Relaxed structures: C22F14

In C22F14, every F atom was replaced by Cl, Br or I. Each began in the structure of C22F14, and the atoms and the lattice relaxed within its symmetry.

C22F14 (C2/m), relaxed in r2SCAN+D3(BJ) (our DFT code):
{"group": "C2/m", "cell": {"a": 8.876, "b": 7.641, "c": 13.036, "beta": 100.18}, "sites": [["C", "4i", 0.0923, 0.5, 0.2655], ["C", "4i", 0.1063, 0, 0.9304], ["C", "4i", 0.1247, 0.5, 0.602], ["C", "4i", 0.1985, 0.5, 0.1977], ["C", "4i", 0.211, 0, 0.8616], ["C", "8j", 0.0367, 0.3436, 0.3007], ["C", "8j", 0.0516, 0.1565, 0.9663], ["C", "8j", 0.07, 0.3424, 0.6339], ["F", "4i", 0.228, 0.5, 0.5401], ["F", "8j", 0.0875, 0.1915, 0.2706], ["F", "8j", 0.1004, 0.3084, 0.9343], ["F", "8j", 0.1204, 0.1926, 0.6008]]}

C22Cl14 (C2/m), unstable to distortion according to a learned potential, relaxed in rVV10 (our DFT code):
{"group": "C2/m", "cell": {"a": 8.543, "b": 8.799, "c": 16.782, "beta": 92.27}, "sites": [["C", "4i", 0.0787, 0.5, 0.6152], ["C", "4i", 0.0968, 0, 0.9328], ["C", "4i", 0.1164, 0.5, 0.2524], ["C", "4i", 0.1959, 0, 0.8678], ["C", "4i", 0.216, 0.5, 0.1875], ["C", "8j", 0.029, 0.3613, 0.6476], ["C", "8j", 0.0472, 0.1387, 0.967], ["C", "8j", 0.0667, 0.3617, 0.2866], ["Cl", "4i", 0.2022, 0.5, 0.5365], ["Cl", "8j", 0.0844, 0.1918, 0.6054], ["Cl", "8j", 0.1065, 0.308, 0.9257], ["Cl", "8j", 0.1271, 0.1923, 0.246]]}

C22Cl14 (C2/m), unstable to distortion according to a learned potential, relaxed in r2SCAN+rVV10 (our DFT code):
{"group": "C2/m", "cell": {"a": 8.616, "b": 8.79, "c": 16.618, "beta": 92.26}, "sites": [["C", "4i", 0.0777, 0.5, 0.6165], ["C", "4i", 0.097, 0, 0.9332], ["C", "4i", 0.1174, 0.5, 0.2517], ["C", "4i", 0.196, 0, 0.8684], ["C", "4i", 0.2168, 0.5, 0.187], ["C", "8j", 0.0282, 0.3619, 0.6487], ["C", "8j", 0.0473, 0.1381, 0.9671], ["C", "8j", 0.0676, 0.3623, 0.2857], ["Cl", "4i", 0.1995, 0.5, 0.538], ["Cl", "8j", 0.0841, 0.1939, 0.6072], ["Cl", "8j", 0.1067, 0.3059, 0.9265], ["Cl", "8j", 0.1281, 0.1943, 0.2457]]}

C22Cl14 (C2/m), unstable to distortion according to a learned potential, relaxed in HSE06+D3 (VASP) (doubtful: it relaxed to a cell whose proportions differ from the given one's by over 8%):
{"group": "C2/m", "cell": {"a": 8.591, "b": 8.98, "c": 17.659, "beta": 91.59}, "sites": [["C", "4i", 0.0722, 0.5, 0.3821], ["C", "4i", 0.0963, 0, 0.066], ["C", "4i", 0.1218, 0.5, 0.7485], ["C", "4i", 0.1945, 0, 0.131], ["C", "4i", 0.2202, 0.5, 0.8135], ["C", "8j", 0.023, 0.3651, 0.35], ["C", "8j", 0.0471, 0.1349, 0.0326], ["C", "8j", 0.0725, 0.3654, 0.715], ["Cl", "4i", 0.1929, 0.5, 0.4596], ["Cl", "8j", 0.0788, 0.2017, 0.3906], ["Cl", "8j", 0.1048, 0.2982, 0.0728], ["Cl", "8j", 0.1309, 0.2021, 0.7548]]}

C22Br14 (C2/m), unstable to distortion according to a learned potential, relaxed in rVV10 (our DFT code):
{"group": "C2/m", "cell": {"a": 14.103, "b": 9.284, "c": 11.042, "beta": 100.58}, "sites": [["Br", "4i", 0.2028, 0.5, 0.4442], ["Br", "8j", 0.0866, 0.1912, 0.3828], ["Br", "8j", 0.1158, 0.3073, 0.0658], ["Br", "8j", 0.1456, 0.1937, 0.7458], ["C", "4i", 0.0694, 0.5, 0.3724], ["C", "4i", 0.0985, 0, 0.0635], ["C", "4i", 0.1269, 0.5, 0.7465], ["C", "4i", 0.1946, 0, 0.129], ["C", "4i", 0.2232, 0.5, 0.8116], ["C", "8j", 0.0204, 0.3687, 0.3449], ["C", "8j", 0.048, 0.1309, 0.0301], ["C", "8j", 0.0767, 0.3692, 0.713]]}

C22Br14 (C2/m), unstable to distortion according to a learned potential, relaxed in r2SCAN+rVV10 (our DFT code):
{"group": "C2/m", "cell": {"a": 14.074, "b": 9.268, "c": 11.059, "beta": 100.85}, "sites": [["Br", "4i", 0.1996, 0.5, 0.4467], ["Br", "8j", 0.0848, 0.1938, 0.3831], ["Br", "8j", 0.1146, 0.3048, 0.0669], ["Br", "8j", 0.1452, 0.1962, 0.7475], ["C", "4i", 0.0682, 0.5, 0.373], ["C", "4i", 0.0982, 0, 0.0639], ["C", "4i", 0.1273, 0.5, 0.7475], ["C", "4i", 0.1942, 0, 0.1291], ["C", "4i", 0.2236, 0.5, 0.8123], ["C", "8j", 0.0194, 0.3691, 0.3449], ["C", "8j", 0.0478, 0.1304, 0.0305], ["C", "8j", 0.0773, 0.3697, 0.7138]]}

C22Br14 (C2/m), unstable to distortion according to a learned potential, relaxed in HSE06+D3 (VASP):
{"group": "C2/m", "cell": {"a": 14.196, "b": 9.476, "c": 11.781, "beta": 101.82}, "sites": [["Br", "4i", 0.1914, 0.5, 0.4465], ["Br", "8j", 0.0788, 0.2015, 0.3799], ["Br", "8j", 0.1124, 0.2973, 0.0683], ["Br", "8j", 0.1473, 0.2033, 0.7532], ["C", "4i", 0.0626, 0.5, 0.3698], ["C", "4i", 0.0968, 0, 0.0635], ["C", "4i", 0.1305, 0.5, 0.7508], ["C", "4i", 0.1923, 0, 0.1282], ["C", "4i", 0.2263, 0.5, 0.8149], ["C", "8j", 0.0144, 0.3722, 0.341], ["C", "8j", 0.0473, 0.1273, 0.0305], ["C", "8j", 0.0812, 0.3727, 0.718]]}

C22I14 (C2/m), unstable to distortion according to a learned potential, relaxed in rVV10 (our DFT code):
{"group": "C2/m", "cell": {"a": 15.063, "b": 9.948, "c": 11.668, "beta": 103.1}, "sites": [["C", "4i", 0.0513, 0.5, 0.3578], ["C", "4i", 0.0969, 0, 0.0573], ["C", "4i", 0.1392, 0.5, 0.7511], ["C", "4i", 0.1898, 0, 0.122], ["C", "4i", 0.232, 0.5, 0.8164], ["C", "8j", 0.0038, 0.3775, 0.333], ["C", "8j", 0.0468, 0.1215, 0.0257], ["C", "8j", 0.0902, 0.378, 0.7178], ["I", "4i", 0.1929, 0.5, 0.4382], ["I", "8j", 0.0748, 0.1915, 0.3649], ["I", "8j", 0.1197, 0.3045, 0.048], ["I", "8j", 0.166, 0.1988, 0.729]]}

C22I14 (C2/m), unstable to distortion according to a learned potential, relaxed in r2SCAN+rVV10 (our DFT code):
{"group": "C2/m", "cell": {"a": 15.144, "b": 9.945, "c": 11.706, "beta": 103.6}, "sites": [["C", "4i", 0.0473, 0.5, 0.3556], ["C", "4i", 0.0961, 0, 0.0568], ["C", "4i", 0.1421, 0.5, 0.751], ["C", "4i", 0.1883, 0, 0.1216], ["C", "4i", 0.2344, 0.5, 0.8162], ["C", "8j", 0, 0.378, 0.3315], ["C", "8j", 0.0465, 0.121, 0.0254], ["C", "8j", 0.0936, 0.3786, 0.7179], ["I", "4i", 0.1868, 0.5, 0.434], ["I", "8j", 0.0697, 0.1945, 0.3623], ["I", "8j", 0.1183, 0.3013, 0.0466], ["I", "8j", 0.1685, 0.2023, 0.7283]]}

C22I14 (C2/m), unstable to distortion according to a learned potential, relaxed in HSE06+D3 (VASP):
{"group": "C2/m", "cell": {"a": 15.6, "b": 10.179, "c": 12.287, "beta": 105.79}, "sites": [["C", "4i", 0.0388, 0.5, 0.3485], ["C", "4i", 0.0939, 0, 0.0571], ["C", "4i", 0.1478, 0.5, 0.752], ["C", "4i", 0.185, 0, 0.1222], ["C", "4i", 0.2391, 0.5, 0.8163], ["C", "8j", 0.0078, 0.381, 0.6732], ["C", "8j", 0.0457, 0.1181, 0.0256], ["C", "8j", 0.1001, 0.3816, 0.7199], ["I", "4i", 0.1762, 0.5, 0.4186], ["I", "8j", 0.0601, 0.203, 0.359], ["I", "8j", 0.1157, 0.2931, 0.0463], ["I", "8j", 0.1726, 0.2098, 0.7309]]}
